Relaxed structures: SnGe9Si2

Biaxial strain was applied to SnGe9Si2 in the (0001) plane. Positive strain is tensile. The atoms and the rest of the lattice relaxed, so that the only stress is the imposed one.

SnGe9Si2 (P3m1), -2.4% biaxial strain in the (0001) plane, relaxed in PBEsol (GPAW):
{"group": "P3m1", "cell": {"a": 3.924, "c": 20.22}, "sites": [["Ge", "1b", "1/3", "2/3", 0.1774], ["Ge", "1b", "1/3", "2/3", 0.6461], ["Ge", "1b", "1/3", "2/3", 0.8541], ["Ge", "1b", "1/3", "2/3", 0.976], ["Ge", "1c", "2/3", "1/3", 0.0191], ["Ge", "1c", "2/3", "1/3", 0.3662], ["Ge", "1c", "2/3", "1/3", 0.4876], ["Ge", "1c", "2/3", "1/3", 0.6893], ["Ge", "1c", "2/3", "1/3", 0.8111], ["Si", "1b", "1/3", "2/3", 0.5273], ["Si", "1c", "2/3", "1/3", 0.138], ["Sn", "1b", "1/3", "2/3", 0.3078]]}

SnGe9Si2 (P3m1), -1.2% biaxial strain in the (0001) plane, relaxed in PBEsol (GPAW):
{"group": "P3m1", "cell": {"a": 3.972, "c": 20.054}, "sites": [["Ge", "1b", "1/3", "2/3", 0.1783], ["Ge", "1b", "1/3", "2/3", 0.6462], ["Ge", "1b", "1/3", "2/3", 0.8536], ["Ge", "1b", "1/3", "2/3", 0.9767], ["Ge", "1c", "2/3", "1/3", 0.019], ["Ge", "1c", "2/3", "1/3", 0.3643], ["Ge", "1c", "2/3", "1/3", 0.4868], ["Ge", "1c", "2/3", "1/3", 0.6886], ["Ge", "1c", "2/3", "1/3", 0.8115], ["Si", "1b", "1/3", "2/3", 0.5258], ["Si", "1c", "2/3", "1/3", 0.1395], ["Sn", "1b", "1/3", "2/3", 0.3098]]}

SnGe9Si2 (P3m1), +1.2% biaxial strain in the (0001) plane, relaxed in PBEsol (GPAW):
{"group": "P3m1", "cell": {"a": 4.069, "c": 19.848}, "sites": [["Ge", "1b", "1/3", "2/3", 0.1778], ["Ge", "1b", "1/3", "2/3", 0.6472], ["Ge", "1b", "1/3", "2/3", 0.8528], ["Ge", "1b", "1/3", "2/3", 0.9775], ["Ge", "1c", "2/3", "1/3", 0.0179], ["Ge", "1c", "2/3", "1/3", 0.3631], ["Ge", "1c", "2/3", "1/3", 0.4873], ["Ge", "1c", "2/3", "1/3", 0.6877], ["Ge", "1c", "2/3", "1/3", 0.8124], ["Si", "1b", "1/3", "2/3", 0.5249], ["Si", "1c", "2/3", "1/3", 0.1403], ["Sn", "1b", "1/3", "2/3", 0.3111]]}

SnGe9Si2 (P3m1), +2.4% biaxial strain in the (0001) plane, relaxed in PBEsol (GPAW):
{"group": "P3m1", "cell": {"a": 4.117, "c": 19.793}, "sites": [["Ge", "1b", "1/3", "2/3", 0.1776], ["Ge", "1b", "1/3", "2/3", 0.6473], ["Ge", "1b", "1/3", "2/3", 0.8525], ["Ge", "1b", "1/3", "2/3", 0.978], ["Ge", "1c", "2/3", "1/3", 0.0178], ["Ge", "1c", "2/3", "1/3", 0.3625], ["Ge", "1c", "2/3", "1/3", 0.4875], ["Ge", "1c", "2/3", "1/3", 0.6873], ["Ge", "1c", "2/3", "1/3", 0.8127], ["Si", "1b", "1/3", "2/3", 0.5244], ["Si", "1c", "2/3", "1/3", 0.1408], ["Sn", "1b", "1/3", "2/3", 0.3117]]}

SnGe9Si2 (P3m1), +2.4% biaxial strain in the (0001) plane, other dimensions held, relaxed in PBEsol (GPAW):
{"group": "P3m1", "cell": {"a": 4.117, "c": 19.941}, "sites": [["Ge", "1b", "1/3", "2/3", 0.1778], ["Ge", "1b", "1/3", "2/3", 0.6472], ["Ge", "1b", "1/3", "2/3", 0.8526], ["Ge", "1b", "1/3", "2/3", 0.9778], ["Ge", "1c", "2/3", "1/3", 0.018], ["Ge", "1c", "2/3", "1/3", 0.3627], ["Ge", "1c", "2/3", "1/3", 0.4873], ["Ge", "1c", "2/3", "1/3", 0.6875], ["Ge", "1c", "2/3", "1/3", 0.8125], ["Si", "1b", "1/3", "2/3", 0.5247], ["Si", "1c", "2/3", "1/3", 0.1405], ["Sn", "1b", "1/3", "2/3", 0.3115]]}
